Relaxed structures: ScSn2TaO6

In ScSn2TaO6, every Sc atom was replaced by Al, Ti, In or La. Each began in the structure of ScSn2TaO6, and the atoms and the lattice relaxed within its symmetry.

ScSn2TaO6 (Fm-3m), unstable to distortion according to a learned potential, relaxed in r2SCAN (VASP):
{"group": "Fm-3m", "cell": {"a": 8.116}, "sites": [["O", "24e", 0, 0, 0.256], ["Sc", "4a", 0, 0, 0], ["Sn", "8c", 0.25, 0.25, 0.25], ["Ta", "4b", 0, 0, 0.5]]}

ScSn2TaO6 (Fm-3m), unstable to distortion according to a learned potential, relaxed in LDA (GPAW):
{"group": "Fm-3m", "cell": {"a": 7.991}, "sites": [["O", "24e", 0, 0, 0.2551], ["Sc", "4a", 0, 0, 0], ["Sn", "8c", 0.25, 0.25, 0.25], ["Ta", "4b", 0, 0, 0.5]]}

ScSn2TaO6 (Fm-3m), unstable to distortion according to a learned potential, relaxed in SCAN+rVV10 (VASP):
{"group": "Fm-3m", "cell": {"a": 8.088}, "sites": [["O", "24e", 0, 0, 0.2561], ["Sc", "4a", 0, 0, 0], ["Sn", "8c", 0.25, 0.25, 0.25], ["Ta", "4b", 0, 0, 0.5]]}

ScSn2TaO6 (Fm-3m), unstable to distortion according to a learned potential, relaxed in SCAN (VASP):
{"group": "Fm-3m", "cell": {"a": 8.09}, "sites": [["O", "24e", 0, 0, 0.2561], ["Sc", "4a", 0, 0, 0], ["Sn", "8c", 0.25, 0.25, 0.25], ["Ta", "4b", 0, 0, 0.5]]}

AlSn2TaO6 (Fm-3m), unstable to distortion according to a learned potential, relaxed in PBEsol (VASP):
{"group": "Fm-3m", "cell": {"a": 7.789}, "sites": [["Al", "4a", 0, 0, 0], ["O", "24e", 0, 0, 0.2452], ["Sn", "8c", 0.25, 0.25, 0.25], ["Ta", "4b", 0, 0, 0.5]]}

TiSn2TaO6 (Fm-3m), unstable to distortion according to a learned potential, relaxed in PBEsol (VASP):
{"group": "Fm-3m", "cell": {"a": 7.939}, "sites": [["O", "24e", 0, 0, 0.2489], ["Sn", "8c", 0.25, 0.25, 0.25], ["Ta", "4b", 0, 0, 0.5], ["Ti", "4a", 0, 0, 0]]}

InSn2TaO6 (Fm-3m), unstable to distortion according to a learned potential, relaxed in PBEsol (VASP):
{"group": "Fm-3m", "cell": {"a": 8.161}, "sites": [["In", "4a", 0, 0, 0], ["O", "24e", 0, 0, 0.2586], ["Sn", "8c", 0.25, 0.25, 0.25], ["Ta", "4b", 0, 0, 0.5]]}

LaSn2TaO6 (Fm-3m), unstable to distortion according to a learned potential, relaxed in PBEsol (VASP):
{"group": "Fm-3m", "cell": {"a": 8.561}, "sites": [["La", "4a", 0, 0, 0], ["O", "24e", 0, 0, 0.2694], ["Sn", "8c", 0.25, 0.25, 0.25], ["Ta", "4b", 0, 0, 0.5]]}

LaSn2TaO6 (Fm-3m), unstable to distortion according to a learned potential, relaxed in LDA (GPAW):
{"group": "Fm-3m", "cell": {"a": 8.492}, "sites": [["La", "4a", 0, 0, 0], ["O", "24e", 0, 0, 0.2699], ["Sn", "8c", 0.25, 0.25, 0.25], ["Ta", "4b", 0, 0, 0.5]]}

LaSn2TaO6 (Fm-3m), unstable to distortion according to a learned potential, relaxed in SCAN+rVV10 (VASP):
{"group": "Fm-3m", "cell": {"a": 8.571}, "sites": [["La", "4a", 0, 0, 0], ["O", "24e", 0, 0, 0.2702], ["Sn", "8c", 0.25, 0.25, 0.25], ["Ta", "4b", 0, 0, 0.5]]}

LaSn2TaO6 (Fm-3m), unstable to distortion according to a learned potential, relaxed in SCAN (VASP):
{"group": "Fm-3m", "cell": {"a": 8.578}, "sites": [["La", "4a", 0, 0, 0], ["O", "24e", 0, 0, 0.2702], ["Sn", "8c", 0.25, 0.25, 0.25], ["Ta", "4b", 0, 0, 0.5]]}

AlSn2TaO6 (Fm-3m), held on the lattice of ScSn2TaO6, relaxed in r2SCAN (VASP):
{"group": "Fm-3m", "cell": {"a": 8.116}, "sites": [["Al", "4a", 0, 0, 0], ["O", "24e", 0, 0, 0.2485], ["Sn", "8c", 0.25, 0.25, 0.25], ["Ta", "4b", 0, 0, 0.5]]}

AlSn2TaO6 (Fm-3m), held on the lattice of ScSn2TaO6, relaxed in PBEsol (VASP):
{"group": "Fm-3m", "cell": {"a": 8.079}, "sites": [["Al", "4a", 0, 0, 0], ["O", "24e", 0, 0, 0.2484], ["Sn", "8c", 0.25, 0.25, 0.25], ["Ta", "4b", 0, 0, 0.5]]}
